Relaxed structures from a DFT study of Cl on N's site in BN (P63/mmc)

They can include metastable forms and reference structures, such as a clean host or a free molecule. Learned potentials proposed many of the starting structures, and made any amorphous part.

A periodic cell (B48ClN47, charge -2), relaxed in r2SCAN+rVV10:
96
Lattice="3.7508 -6.4965 6.5286 -7.5016 0 6.5286 -5.001 -8.662 0" pbc="T T T"
B -5.014 -7.216 1.225
N -2.501 -5.778 1.231
B -3.767 -5.061 1.216
N -3.761 -7.947 1.274
B -3.757 -9.377 1.493
B -1.259 -5.066 1.454
N -1.255 -3.62 1.521
B -2.505 -2.904 1.521
N -0.004 -1.448 1.535
B -1.252 -0.728 1.519
B 0.002 -2.899 1.574
N -2.499 -1.458 1.598
Cl -4.082 -5.976 3.588
N -6.266 -9.353 4.743
B -6.334 -7.889 4.691
B -3.74 -12.248 4.809
N -4.974 -11.496 4.848
N -2.507 -11.506 4.801
B -8.834 -8.02 4.837
N -7.625 -7.291 4.84
N 1.269 -5.049 4.798
B -7.499 -10.122 4.855
B -4.993 -10.025 4.879
N -8.787 -9.463 4.879
B -5.181 -6.674 4.929
B 0.025 -5.768 4.927
B -2.522 -10.04 4.956
N -1.246 -9.36 4.984
N 0.03 -7.218 4.986
B -7.536 -5.856 4.957
B -1.209 -3.586 4.965
N -2.467 -2.892 5.003
B -5.009 -1.57 4.971
N -3.764 -9.258 5.075
N -1.196 -5.031 5.052
B -6.178 -3.84 5.119
B -1.231 -7.914 5.165
N -6.227 -5.309 5.158
N -4.962 -3.014 5.205
B -3.744 -7.771 5.41
N -2.41 -7.181 5.535
B -3.65 -3.639 5.462
B -2.395 -5.698 5.574
N -3.433 -4.884 6.152
N -1.281 -12.27 7.568
B -3.716 -5.038 7.707
N -2.504 -14.443 7.936
B -2.505 -11.56 7.871
N -0.005 -10.12 7.944
B -10.01 -7.222 7.864
N -3.757 -12.279 8.012
B -3.754 -13.724 8.055
B -5.011 -11.56 8.148
N -2.502 -10.122 8.057
B -1.249 -9.399 8.103
N -8.767 -7.937 8.06
B -7.509 -7.22 8.117
N -7.516 -5.781 8.111
N -5.007 -5.782 8.081
B -6.239 -5.072 8.109
N -6.257 -3.614 8.148
N -6.257 -12.278 8.222
N -10.017 -10.091 8.179
N -5.007 -10.113 8.18
B -8.763 -9.378 8.17
B -6.258 -9.38 8.215
B -3.752 -9.39 8.17
N -3.751 -7.954 8.234
N -6.26 -7.941 8.19
B -5.001 -7.2 8.158
B 0.001 -7.235 8.218
N 0.01 -5.788 8.221
N -3.762 -3.587 8.238
B -4.997 -2.888 8.206
B -7.524 -11.552 8.254
N -7.51 -10.096 8.255
N -1.24 -7.968 8.286
B -2.494 -7.219 8.27
N -2.485 -5.798 8.267
B -1.26 -5.073 8.254
B -7.537 -14.503 11.312
N -6.309 -13.767 11.331
N -8.767 -13.74 11.282
B -8.771 -12.275 11.288
B -6.28 -12.314 11.33
N -7.517 -11.56 11.301
B -4.996 -5.809 11.305
N -5.027 -11.603 11.402
B -4.988 -10.168 11.425
B -7.508 -10.112 11.392
N -6.239 -9.414 11.407
B -6.238 -7.967 11.419
B -3.731 -8.049 11.414
N -4.978 -7.273 11.365
N -2.501 -7.306 11.397
N -3.701 -9.513 11.488

A periodic cell (B48ClN47), relaxed in r2SCAN+rVV10:
96
Lattice="3.7508 -6.4965 6.5286 -7.5016 0 6.5286 -5.001 -8.662 0" pbc="T T T"
B -4.97 -7.251 1.14
N -3.709 -7.985 1.185
B -3.727 -5.085 1.359
B -1.224 -0.752 1.401
N -2.48 -5.814 1.454
N -3.724 -3.647 1.515
N -2.47 -1.477 1.536
N 0.027 -1.474 1.467
B -1.232 -5.091 1.605
N -1.225 -3.645 1.606
B -2.473 -2.922 1.563
B 0.025 -2.917 1.599
Cl -4.835 -7.097 3.579
N 1.224 -5.047 4.845
B -3.779 -12.264 4.883
N -2.533 -11.533 4.855
N -1.283 -9.373 4.947
N -0.038 -7.211 4.948
B -0.028 -5.767 4.936
B -5.018 -1.442 4.937
N -5.028 -11.544 4.979
B -2.536 -10.087 4.963
N -8.765 -9.378 5.015
B -8.747 -7.935 5.012
B -1.296 -7.933 5.037
N -1.275 -5.046 5.027
B -6.267 -3.618 5.006
B -1.275 -3.604 5.029
N -5.02 -2.889 5.009
B -7.516 -10.089 5.105
B -5.027 -10.107 5.103
N -3.796 -9.37 5.09
B -3.828 -7.916 5.133
B -7.528 -5.768 5.074
B -5.028 -5.816 5.131
N -6.274 -5.069 5.104
B -3.778 -3.614 5.106
N -2.522 -2.88 5.082
N -6.254 -9.36 5.233
N -7.491 -7.206 5.192
N -2.549 -7.205 5.195
B -2.519 -5.767 5.151
N -3.776 -5.068 5.213
B -6.236 -7.915 5.393
N -2.479 -14.475 7.746
N -1.224 -12.288 7.677
B -3.72 -13.753 7.943
B -2.467 -11.583 7.913
B -11.221 -9.416 7.934
B -9.976 -7.26 7.936
N -3.718 -12.308 8.008
N -9.98 -10.139 8.114
N -2.471 -10.146 8.091
B -1.221 -9.42 8.106
N -8.734 -7.976 8.138
B 0.031 -7.253 8.118
N 0.034 -5.809 8.103
N -6.22 -12.308 8.221
B -4.966 -11.589 8.166
N -4.971 -10.146 8.239
B -8.729 -9.419 8.173
B -3.719 -9.423 8.21
N -1.219 -7.977 8.186
B -7.483 -7.255 8.239
B -2.472 -7.257 8.242
N -7.484 -5.81 8.235
B -1.218 -5.09 8.201
N -6.229 -3.642 8.209
B -4.978 -2.92 8.204
B -7.474 -11.586 8.251
N -7.479 -10.142 8.256
B -6.225 -9.424 8.275
N -6.232 -7.979 8.304
N -3.723 -7.98 8.28
B -4.976 -7.256 8.29
N -4.977 -5.811 8.299
N -2.47 -5.812 8.26
B -6.229 -5.088 8.258
B -3.725 -5.089 8.275
N -3.727 -3.643 8.258
B -7.509 -14.432 11.339
N -8.767 -13.708 11.304
B -8.777 -12.258 11.336
N -7.521 -11.542 11.342
B -5.022 -5.769 11.335
N -6.248 -13.712 11.388
B -6.269 -12.267 11.388
B -7.53 -10.098 11.398
B -5.022 -10.102 11.425
N -6.276 -9.378 11.4
N -3.767 -9.388 11.44
B -6.283 -7.935 11.405
B -3.771 -7.94 11.374
N -5.026 -7.215 11.352
N -2.516 -7.218 11.361
N -5.02 -11.546 11.457

A periodic cell (B100ClN99, charge +2), relaxed in r2SCAN+rVV10:
200
Lattice="12.5026 0 0 6.2513 10.8276 0 0 0 13.0573" pbc="T T T"
N 3.75 0.722 1.636
N 6.251 0.722 1.616
N 8.751 0.722 1.625
B 2.502 1.444 1.637
B 5.002 1.444 1.615
B 7.499 1.444 1.61
B 9.999 1.444 1.628
B 12.502 1.444 1.648
N 2.5 2.888 1.648
N 5.001 2.888 1.627
N 7.501 2.888 1.623
N 10.002 2.888 1.642
B 3.752 3.611 1.62
B 6.251 3.61 1.615
B 8.749 3.611 1.617
B 11.25 3.611 1.629
B 13.754 3.611 1.632
N 3.751 5.053 1.623
N 6.251 5.053 1.623
N 8.751 5.053 1.623
N 11.252 5.053 1.628
N 13.753 5.053 1.628
B 5.001 5.774 1.613
B 7.5 5.774 1.614
B 10 5.776 1.611
B 12.502 5.776 1.609
B 15.004 5.776 1.609
N 5.001 7.218 1.621
N 7.501 7.218 1.625
N 10.001 7.218 1.616
N 12.502 7.218 1.61
N 15.003 7.218 1.611
B 6.251 7.937 1.619
B 8.751 7.939 1.614
B 11.252 7.94 1.603
B 13.752 7.94 1.6
B 16.253 7.939 1.607
N 6.251 9.384 1.646
N 8.751 9.384 1.635
N 11.252 9.384 1.614
N 13.752 9.384 1.609
N 16.253 9.384 1.625
B 7.502 10.103 1.635
B 10.003 10.105 1.617
B 12.502 10.106 1.603
B 15.001 10.105 1.607
B 17.502 10.103 1.629
N 1.25 0.722 1.671
N 11.252 0.722 1.663
N 12.502 2.888 1.666
B 3.804 0.71 4.818
B 6.25 0.717 4.845
B 8.695 0.711 4.792
N 5.013 1.449 4.845
N 7.485 1.449 4.831
N 2.541 1.454 4.837
N 9.958 1.454 4.811
B 2.533 2.91 4.848
B 9.966 2.911 4.834
N 11.223 3.647 4.817
N 13.778 3.645 4.822
B 11.236 5.112 4.798
B 13.765 5.111 4.794
N 9.991 5.79 4.832
N 12.501 5.792 4.805
N 15.01 5.789 4.827
B 10.008 7.226 4.843
B 12.501 7.237 4.836
B 14.995 7.226 4.832
N 8.756 7.93 4.842
N 11.252 7.945 4.85
N 13.75 7.945 4.841
N 16.247 7.93 4.824
B 6.25 9.348 4.845
B 8.791 9.347 4.817
B 16.212 9.348 4.789
B 11.264 9.38 4.847
B 13.739 9.38 4.834
N 7.515 10.069 4.838
N 10.012 10.102 4.827
N 14.99 10.103 4.8
N 17.487 10.07 4.817
B 1.472 0.596 4.937
B 11.027 0.597 4.915
B 5.011 2.892 4.864
B 7.489 2.892 4.857
B 12.5 3.15 4.92
N 3.757 3.617 4.861
N 6.25 3.614 4.88
N 8.742 3.617 4.854
B 3.756 5.066 4.855
B 6.25 5.056 4.883
B 8.744 5.066 4.856
N 5.001 5.777 4.874
N 7.498 5.777 4.879
B 4.995 7.211 4.853
B 7.505 7.211 4.862
N 6.25 7.934 4.859
N 12.501 10.108 4.851
Cl 12.495 1.449 5.734
N 6.251 5.053 8.147
N 15.004 7.218 8.147
N 3.75 0.722 8.206
N 6.251 0.723 8.152
N 8.753 0.723 8.204
B 5.002 1.445 8.178
B 7.5 1.445 8.178
N 2.499 2.887 8.244
N 5 2.888 8.161
N 7.502 2.888 8.162
N 10.004 2.887 8.246
B 3.753 3.611 8.192
B 6.251 3.61 8.161
B 8.75 3.611 8.194
N 3.751 5.052 8.158
N 8.752 5.052 8.16
N 11.252 5.052 8.205
N 13.753 5.052 8.202
B 5.002 5.774 8.158
B 7.501 5.774 8.16
B 10.001 5.775 8.178
B 12.503 5.777 8.197
B 15.005 5.775 8.174
N 5.002 7.219 8.158
N 7.501 7.219 8.16
N 10.002 7.218 8.151
N 12.503 7.218 8.151
B 6.251 7.938 8.193
B 8.752 7.939 8.178
B 11.252 7.94 8.16
B 13.753 7.94 8.157
B 16.254 7.939 8.174
N 6.251 9.386 8.245
N 8.751 9.385 8.206
N 11.252 9.384 8.154
N 13.754 9.384 8.151
N 16.255 9.385 8.202
B 10.004 10.105 8.2
B 12.503 10.106 8.16
B 15.002 10.105 8.197
B 2.506 1.444 8.296
B 9.997 1.444 8.297
B 11.249 3.614 8.297
B 13.756 3.614 8.295
B 7.504 10.101 8.296
B 17.501 10.101 8.295
N 1.251 0.722 8.368
N 11.252 0.722 8.371
N 12.503 2.888 8.371
B 12.503 1.444 8.452
B 6.251 0.722 11.436
N 5.001 1.444 11.442
N 7.501 1.444 11.441
B 5.001 2.887 11.441
B 7.501 2.887 11.441
N 3.751 3.609 11.448
N 6.251 3.609 11.435
N 8.752 3.609 11.448
B 3.751 5.053 11.44
B 6.251 5.053 11.433
B 8.752 5.053 11.441
N 5.001 5.775 11.433
N 7.501 5.775 11.434
N 10.002 5.775 11.441
N 12.502 5.775 11.445
N 15.003 5.775 11.44
B 5.001 7.218 11.44
B 7.502 7.218 11.441
B 10.002 7.219 11.436
B 12.502 7.219 11.432
B 15.003 7.219 11.434
N 6.251 7.94 11.448
N 8.752 7.94 11.442
N 11.252 7.94 11.431
N 13.753 7.94 11.43
N 16.253 7.94 11.44
B 11.253 9.384 11.434
B 13.752 9.384 11.433
N 10.002 10.106 11.448
N 12.502 10.106 11.431
N 15.003 10.106 11.445
B 1.252 0.721 11.485
B 3.752 0.721 11.455
B 8.751 0.722 11.453
B 11.251 0.721 11.484
N 2.501 1.444 11.475
N 10.002 1.444 11.473
N 12.502 1.444 11.495
B 2.501 2.888 11.467
B 10.001 2.888 11.467
B 12.502 2.889 11.484
N 11.252 3.61 11.473
N 13.753 3.61 11.473
B 11.252 5.054 11.453
B 13.753 5.054 11.452
B 6.251 9.383 11.467
B 8.753 9.383 11.455
B 16.252 9.383 11.452
N 7.502 10.105 11.475
N 17.503 10.105 11.473

A periodic cell (B100ClN99), relaxed in r2SCAN+rVV10:
200
Lattice="12.5026 0 0 6.2513 10.8276 0 0 0 13.0573" pbc="T T T"
N 1.251 0.72 1.549
N 3.75 0.722 1.564
N 6.249 0.722 1.58
N 8.748 0.721 1.569
N 11.248 0.72 1.55
B 2.5 1.443 1.571
B 4.999 1.444 1.578
B 7.499 1.443 1.582
B 9.999 1.443 1.574
B 12.5 1.442 1.586
N 2.499 2.888 1.593
N 4.999 2.887 1.595
N 7.499 2.888 1.598
N 10 2.888 1.595
N 12.501 2.885 1.613
B 3.749 3.609 1.604
B 6.248 3.609 1.609
B 8.75 3.609 1.604
B 11.251 3.607 1.615
B 13.75 3.607 1.617
N 3.749 5.053 1.622
N 6.249 5.053 1.623
N 8.749 5.053 1.624
N 11.25 5.052 1.637
N 13.751 5.053 1.637
B 4.999 5.775 1.62
B 7.499 5.775 1.621
B 10 5.774 1.628
B 12.5 5.774 1.636
B 15.001 5.774 1.627
N 4.999 7.218 1.607
N 7.5 7.218 1.609
N 10 7.218 1.621
N 12.501 7.218 1.629
N 15 7.218 1.618
B 6.249 7.94 1.589
B 8.75 7.94 1.6
B 11.25 7.94 1.615
B 13.751 7.94 1.614
B 16.251 7.939 1.599
N 6.249 9.383 1.559
N 8.751 9.383 1.571
N 11.251 9.384 1.594
N 13.75 9.383 1.595
N 16.25 9.382 1.572
B 7.5 10.104 1.555
B 10.001 10.106 1.573
B 12.5 10.106 1.59
B 15 10.105 1.575
B 17.501 10.104 1.556
B 1.088 0.672 4.386
B 11.435 0.673 4.385
N 2.398 1.434 4.519
N 10.126 1.434 4.527
N 7.484 10.074 4.601
N 17.542 10.075 4.599
B 3.691 0.725 4.666
B 8.832 0.726 4.671
N 4.979 1.431 4.747
B 2.482 2.869 4.698
B 10.044 2.869 4.711
B 6.262 9.324 4.676
B 8.744 9.383 4.746
B 16.283 9.383 4.744
N 9.989 10.112 4.747
N 15.038 10.112 4.747
B 6.262 0.727 4.776
N 7.545 1.434 4.75
B 5 2.87 4.783
B 7.524 2.873 4.79
N 3.742 3.586 4.784
N 6.261 3.585 4.839
N 8.784 3.586 4.795
N 11.266 3.637 4.819
N 13.761 3.637 4.803
B 3.752 5.033 4.85
B 11.262 5.085 4.82
B 13.765 5.085 4.813
N 10.009 5.783 4.848
N 15.018 5.783 4.84
N 6.261 7.899 4.841
B 11.252 9.402 4.822
B 13.774 9.403 4.821
N 12.513 10.116 4.816
B 6.262 5.028 4.886
B 8.772 5.033 4.856
N 5.006 5.747 4.897
N 7.517 5.747 4.902
N 12.514 5.8 4.855
B 5.008 7.192 4.871
B 7.516 7.192 4.873
B 10.007 7.229 4.869
B 12.514 7.245 4.875
B 15.019 7.229 4.863
N 8.753 7.939 4.856
N 16.273 7.938 4.852
N 11.257 7.957 4.873
N 13.77 7.958 4.869
B 12.515 3.029 5.085
Cl 12.523 1.672 6.288
N 6.248 5.053 8.147
B 12.499 10.108 8.148
N 6.248 0.724 8.15
B 4.994 1.444 8.199
B 7.503 1.444 8.197
N 4.993 2.888 8.189
N 7.503 2.888 8.184
B 6.248 3.608 8.159
N 3.745 5.051 8.206
N 8.752 5.051 8.201
B 4.997 5.775 8.166
B 7.5 5.775 8.162
B 10.002 5.773 8.23
B 14.997 5.773 8.232
N 4.999 7.221 8.184
N 7.498 7.221 8.183
N 9.999 7.218 8.175
N 12.499 7.218 8.184
N 15 7.219 8.171
B 6.248 7.947 8.234
B 8.748 7.945 8.203
B 11.248 7.942 8.168
B 13.75 7.942 8.167
B 16.252 7.945 8.2
N 11.247 9.387 8.155
N 13.752 9.387 8.154
B 9.996 10.109 8.241
B 15.003 10.109 8.238
N 3.741 0.725 8.285
N 8.755 0.725 8.281
B 3.74 3.606 8.264
B 8.757 3.606 8.257
N 11.251 5.051 8.341
N 13.748 5.051 8.342
B 12.499 5.776 8.295
N 8.745 9.389 8.281
N 16.254 9.389 8.278
N 2.492 2.887 8.431
N 10.005 2.887 8.422
N 6.248 9.389 8.373
B 7.5 10.11 8.449
B 17.499 10.111 8.445
B 2.495 1.441 8.473
B 10.001 1.441 8.466
B 11.254 3.614 8.531
B 13.745 3.614 8.536
N 1.255 0.716 8.665
N 11.241 0.716 8.658
B 12.499 1.448 8.748
N 12.499 2.911 8.773
B 6.257 0.719 11.447
N 6.257 3.604 11.449
B 6.257 5.048 11.447
N 5.007 5.771 11.449
N 11.258 7.935 11.446
N 13.757 7.935 11.443
B 11.257 9.38 11.443
B 13.758 9.379 11.443
N 12.508 10.102 11.434
B 3.755 0.717 11.496
B 8.759 0.717 11.499
N 5.005 1.44 11.463
N 7.508 1.439 11.465
B 5.006 2.884 11.467
B 7.508 2.883 11.468
N 3.755 3.607 11.498
N 8.757 3.606 11.499
B 3.757 5.05 11.476
B 8.757 5.049 11.479
B 11.257 5.048 11.529
B 13.759 5.048 11.527
N 7.507 5.771 11.45
N 10.008 5.771 11.488
N 12.508 5.769 11.505
N 15.008 5.77 11.482
B 5.007 7.215 11.459
B 7.506 7.214 11.461
B 10.008 7.214 11.462
B 12.508 7.212 11.459
B 15.009 7.214 11.458
N 6.257 7.937 11.473
N 8.757 7.935 11.464
N 16.258 7.936 11.46
B 6.256 9.38 11.521
B 8.756 9.379 11.492
B 16.259 9.379 11.488
N 7.507 10.1 11.54
N 10.007 10.101 11.471
N 15.008 10.1 11.472
N 17.508 10.1 11.539
B 1.258 0.717 11.57
B 11.257 0.717 11.569
N 2.508 1.44 11.554
N 10.006 1.439 11.554
N 12.508 1.439 11.603
B 2.506 2.884 11.55
B 10.006 2.883 11.552
B 12.507 2.885 11.594
N 11.255 3.606 11.587
N 13.759 3.606 11.585

A periodic cell (B100ClN99, charge -2), relaxed in r2SCAN+rVV10:
200
Lattice="12.5026 0 0 6.2513 10.8276 0 0 0 13.0573" pbc="T T T"
N 12.483 2.891 1.009
N 1.253 0.713 1.25
B 12.501 1.45 1.208
N 2.51 2.887 1.208
B 13.744 3.605 1.181
B 2.501 1.443 1.315
B 11.259 3.602 1.294
N 11.256 0.723 1.379
N 10.006 2.886 1.44
B 3.743 3.604 1.427
N 13.752 5.048 1.352
N 3.747 0.723 1.511
B 10.007 1.443 1.467
N 4.998 2.886 1.548
N 3.749 5.048 1.507
N 11.255 5.045 1.453
B 12.506 5.766 1.474
B 14.998 5.766 1.491
N 6.254 9.386 1.527
B 7.502 10.114 1.462
B 17.507 10.111 1.507
N 6.25 0.721 1.639
N 8.756 0.721 1.579
B 4.997 1.443 1.573
B 7.504 1.442 1.619
N 7.504 2.885 1.615
B 6.25 3.606 1.609
B 8.759 3.605 1.57
N 8.756 5.05 1.605
N 6.252 5.051 1.618
B 4.998 5.771 1.595
B 7.505 5.772 1.636
B 10.01 5.766 1.589
N 5.002 7.217 1.61
N 7.504 7.218 1.637
N 12.504 7.209 1.612
N 15.002 7.212 1.591
B 6.253 7.943 1.607
B 8.754 7.941 1.644
B 13.753 7.934 1.625
B 16.253 7.938 1.607
N 8.751 9.386 1.587
N 16.256 9.384 1.584
B 10 10.108 1.6
B 15.005 10.105 1.611
N 10.005 7.213 1.655
B 11.255 7.935 1.657
N 11.251 9.382 1.669
N 13.754 9.381 1.651
B 12.502 10.104 1.661
Cl 13.427 2.663 3.589
B 11.182 0.796 4.719
N 5.037 5.796 4.849
B 5.027 7.247 4.841
N 16.265 7.946 4.823
B 16.251 9.396 4.796
N 14.966 10.067 4.818
N 17.49 10.153 4.755
B 6.218 0.696 4.943
B 8.682 0.682 4.85
N 7.452 1.422 4.875
N 9.893 1.402 4.859
B 7.495 2.873 4.883
N 6.258 3.61 4.857
N 8.741 3.591 4.944
B 6.277 5.059 4.864
N 7.528 5.782 4.901
B 7.515 7.236 4.944
B 15.021 7.195 4.914
N 6.273 7.993 4.885
B 13.728 9.333 4.905
B 6.254 9.467 4.93
N 4.993 1.435 5.03
B 12.346 1.996 4.951
B 9.987 2.84 5.008
B 5.009 2.885 4.966
B 8.78 5.03 4.969
B 3.793 5.059 4.978
N 15.043 5.765 5.017
B 10.019 7.156 5.049
N 8.765 7.944 5.026
N 11.264 7.882 5.042
N 13.749 7.888 4.963
B 11.238 9.342 5.037
N 12.482 10.069 4.958
N 3.79 3.62 5.07
N 10.06 5.688 5.054
B 12.515 7.124 5.084
B 8.73 9.419 5.124
N 9.999 10.101 5.135
B 3.747 0.732 5.247
N 11.289 3.388 5.204
B 11.336 4.856 5.195
N 7.484 10.212 5.171
N 12.554 5.677 5.276
B 1.241 0.883 5.462
B 13.86 5.027 5.49
N 2.567 1.474 5.582
B 2.594 2.957 5.594
N 14.068 3.778 6.17
B 13.786 3.629 7.723
B 12.504 1.468 8.145
N 12.499 2.886 8.093
B 11.273 3.597 8.138
N 6.255 0.721 8.242
N 8.751 0.721 8.163
N 11.251 0.722 8.162
B 7.503 1.444 8.193
B 10.005 1.446 8.154
N 7.504 2.887 8.193
N 10 2.885 8.186
B 6.252 3.607 8.221
B 8.759 3.606 8.177
N 3.75 5.053 8.237
N 6.252 5.053 8.19
N 8.752 5.053 8.184
N 11.253 5.053 8.201
B 4.992 5.77 8.198
B 7.503 5.773 8.177
B 10.012 5.769 8.2
N 5.001 7.219 8.182
N 7.502 7.219 8.185
N 10.003 7.22 8.236
B 6.25 7.943 8.178
B 8.754 7.942 8.222
B 16.252 7.943 8.202
N 6.251 9.385 8.191
N 13.754 9.388 8.218
N 16.254 9.387 8.171
B 7.502 10.116 8.234
B 12.504 10.107 8.242
B 15.004 10.108 8.177
B 17.505 10.114 8.167
N 1.251 0.722 8.251
B 5.003 1.443 8.297
B 2.505 1.459 8.296
N 2.515 2.878 8.283
N 5.01 2.886 8.293
B 3.74 3.597 8.281
N 13.749 5.076 8.256
B 12.515 5.772 8.253
B 14.986 5.773 8.259
N 12.502 7.229 8.291
N 15.006 7.229 8.264
B 11.255 7.942 8.261
B 13.753 7.943 8.255
N 8.753 9.385 8.265
N 11.255 9.386 8.275
B 10.004 10.11 8.296
N 3.76 0.717 8.358
B 12.497 2.854 11.244
B 1.244 0.692 11.298
B 11.245 0.688 11.304
N 2.495 1.411 11.32
N 9.992 1.409 11.332
N 12.492 1.406 11.258
B 2.493 2.858 11.283
B 9.995 2.855 11.311
N 3.747 3.579 11.341
N 11.241 3.575 11.264
N 13.746 3.576 11.262
B 11.243 5.016 11.322
B 13.743 5.015 11.294
N 12.492 5.739 11.347
B 3.742 0.692 11.384
B 6.243 0.689 11.437
B 8.744 0.688 11.391
N 4.995 1.413 11.421
N 7.494 1.411 11.421
B 4.993 2.857 11.392
B 7.494 2.855 11.402
N 6.245 3.58 11.417
N 8.742 3.577 11.373
B 3.744 5.021 11.363
B 6.243 5.023 11.412
B 8.744 5.02 11.389
N 4.995 5.745 11.408
N 7.494 5.743 11.422
N 9.992 5.742 11.384
N 14.995 5.739 11.359
B 4.994 7.187 11.409
B 7.494 7.187 11.419
B 9.992 7.184 11.419
B 12.492 7.179 11.407
B 14.994 7.18 11.401
N 6.244 7.908 11.411
N 8.742 7.909 11.431
N 11.243 7.905 11.445
N 13.743 7.903 11.434
N 16.244 7.905 11.417
B 11.243 9.348 11.448
B 13.743 9.346 11.441
B 16.245 9.349 11.397
B 6.245 9.352 11.37
B 8.744 9.353 11.406
N 7.494 10.073 11.355
N 9.995 10.074 11.431
N 14.993 10.07 11.42
N 17.494 10.069 11.357
N 12.494 10.072 11.459

A periodic cell (B100ClN99, charge -1, atomic moments summing to 0.5 μB), relaxed in r2SCAN+rVV10:
200
Lattice="12.5026 0 0 6.2513 10.8276 0 0 0 13.0573" pbc="T T T"
N 2.501 2.887 1.54
N 9.998 2.887 1.545
N 12.501 2.889 1.52
B 11.252 3.609 1.547
B 13.75 3.609 1.544
N 11.251 5.057 1.518
N 13.751 5.057 1.516
B 12.501 5.776 1.531
N 1.25 0.722 1.573
N 3.75 0.722 1.601
N 6.25 0.722 1.617
N 8.749 0.722 1.601
N 11.25 0.722 1.573
B 2.497 1.444 1.578
B 4.999 1.443 1.61
B 7.5 1.443 1.611
B 10.002 1.444 1.58
B 12.501 1.447 1.58
N 5 2.887 1.601
N 7.5 2.887 1.603
B 3.747 3.608 1.575
B 6.25 3.608 1.611
B 8.752 3.608 1.581
N 3.749 5.053 1.58
N 6.25 5.053 1.615
N 8.751 5.054 1.584
B 4.998 5.775 1.608
B 7.501 5.775 1.611
B 10.002 5.776 1.562
B 15 5.775 1.561
N 4.999 7.219 1.609
N 7.5 7.219 1.612
N 10.001 7.22 1.583
N 12.5 7.222 1.56
N 15.001 7.22 1.581
B 6.249 7.942 1.613
B 8.751 7.942 1.606
B 11.251 7.941 1.587
B 13.75 7.941 1.585
B 16.251 7.941 1.602
N 6.25 9.384 1.598
N 8.751 9.384 1.602
N 11.251 9.384 1.607
N 13.751 9.385 1.605
N 16.251 9.384 1.601
B 7.499 10.109 1.602
B 10 10.107 1.609
B 12.5 10.106 1.615
B 15.002 10.107 1.607
B 17.502 10.109 1.603
N 11.236 3.666 4.318
N 13.796 3.663 4.318
B 11.256 5.083 4.528
B 13.778 5.082 4.524
B 2.469 2.882 4.611
B 10.063 2.883 4.613
B 12.516 3.038 4.619
N 12.517 5.803 4.601
B 0.999 0.686 4.733
B 11.535 0.688 4.728
N 2.358 1.439 4.748
N 10.173 1.44 4.747
N 10.012 5.785 4.732
N 15.023 5.785 4.718
B 6.266 9.307 4.745
N 7.48 10.063 4.708
N 17.555 10.063 4.693
B 3.661 0.734 4.829
B 8.871 0.735 4.824
B 4.997 2.869 4.839
B 7.536 2.871 4.843
N 3.744 3.585 4.753
N 8.788 3.586 4.761
B 3.753 5.028 4.778
B 8.779 5.03 4.79
B 10.011 7.224 4.822
B 12.517 7.237 4.768
B 15.024 7.224 4.808
N 6.266 7.876 4.846
N 16.279 7.929 4.845
N 11.261 7.956 4.839
N 13.774 7.957 4.827
B 8.737 9.381 4.813
B 16.298 9.381 4.795
N 15.052 10.114 4.845
B 6.266 0.729 4.871
N 4.972 1.43 4.852
N 7.559 1.432 4.852
N 6.265 3.579 4.88
B 6.266 5.02 4.883
N 5.009 5.737 4.87
N 7.522 5.737 4.881
B 5.011 7.179 4.856
B 7.521 7.179 4.87
N 8.756 7.929 4.864
B 11.252 9.403 4.874
B 13.784 9.404 4.864
N 9.984 10.113 4.86
N 12.518 10.115 4.885
Cl 12.514 2.622 6.375
N 6.249 0.724 8.148
N 11.249 9.384 8.138
N 13.752 9.384 8.148
B 12.5 10.107 8.139
N 3.743 0.726 8.247
B 4.994 1.445 8.189
B 7.503 1.445 8.193
N 4.994 2.889 8.197
N 7.504 2.889 8.198
B 6.249 3.609 8.167
N 3.745 5.051 8.239
N 6.249 5.053 8.152
N 8.754 5.051 8.229
B 4.996 5.774 8.168
B 7.502 5.774 8.16
N 4.999 7.22 8.161
N 7.5 7.22 8.15
N 10.002 7.215 8.171
N 12.5 7.213 8.21
N 14.999 7.215 8.188
B 6.249 7.946 8.179
B 8.75 7.943 8.159
B 11.251 7.938 8.165
B 13.75 7.938 8.176
B 16.251 7.943 8.175
N 8.746 9.389 8.203
N 16.254 9.388 8.219
B 9.996 10.11 8.189
B 15.004 10.109 8.202
N 8.755 0.725 8.257
B 3.738 3.606 8.293
B 8.759 3.606 8.29
B 10.007 5.769 8.267
B 14.994 5.769 8.278
N 6.249 9.389 8.274
B 7.497 10.116 8.325
B 17.504 10.116 8.332
B 2.494 1.444 8.421
B 10.004 1.444 8.425
N 11.251 5.049 8.433
N 13.749 5.05 8.438
B 12.5 5.771 8.363
N 1.25 0.719 8.532
N 11.249 0.72 8.534
N 2.496 2.889 8.478
N 10.002 2.889 8.476
B 11.257 3.607 8.614
B 13.743 3.607 8.617
B 12.5 1.448 8.673
N 12.5 2.895 8.905
B 6.254 0.713 11.436
N 5.003 1.435 11.449
N 6.255 3.6 11.445
B 6.255 5.044 11.442
N 5.006 5.767 11.444
N 7.505 5.766 11.443
B 5.006 7.211 11.447
B 7.505 7.21 11.443
B 10.005 7.208 11.448
N 8.755 7.93 11.439
N 11.256 7.929 11.434
N 13.755 7.929 11.439
N 16.257 7.931 11.448
B 11.255 9.373 11.429
B 13.756 9.373 11.433
N 10.005 10.095 11.448
N 12.505 10.096 11.422
B 3.752 0.712 11.475
B 8.758 0.712 11.482
N 2.505 1.434 11.53
N 7.506 1.433 11.453
N 10.005 1.433 11.536
B 2.504 2.879 11.541
B 5.003 2.879 11.46
B 7.506 2.877 11.463
B 10.005 2.877 11.545
N 3.754 3.602 11.493
N 8.754 3.6 11.497
B 3.756 5.045 11.475
B 8.755 5.043 11.476
B 11.255 5.041 11.53
B 13.757 5.042 11.531
N 10.005 5.766 11.483
N 12.506 5.764 11.507
N 15.007 5.766 11.485
B 12.506 7.205 11.456
B 15.007 7.208 11.455
N 6.255 7.932 11.452
B 6.254 9.376 11.494
B 8.754 9.374 11.464
B 16.258 9.375 11.47
N 7.505 10.095 11.508
N 15.005 10.095 11.456
N 17.506 10.095 11.512
B 1.254 0.712 11.55
B 11.257 0.712 11.555
N 12.506 1.43 11.598
B 12.505 2.877 11.584
N 11.251 3.6 11.587
N 13.759 3.601 11.585
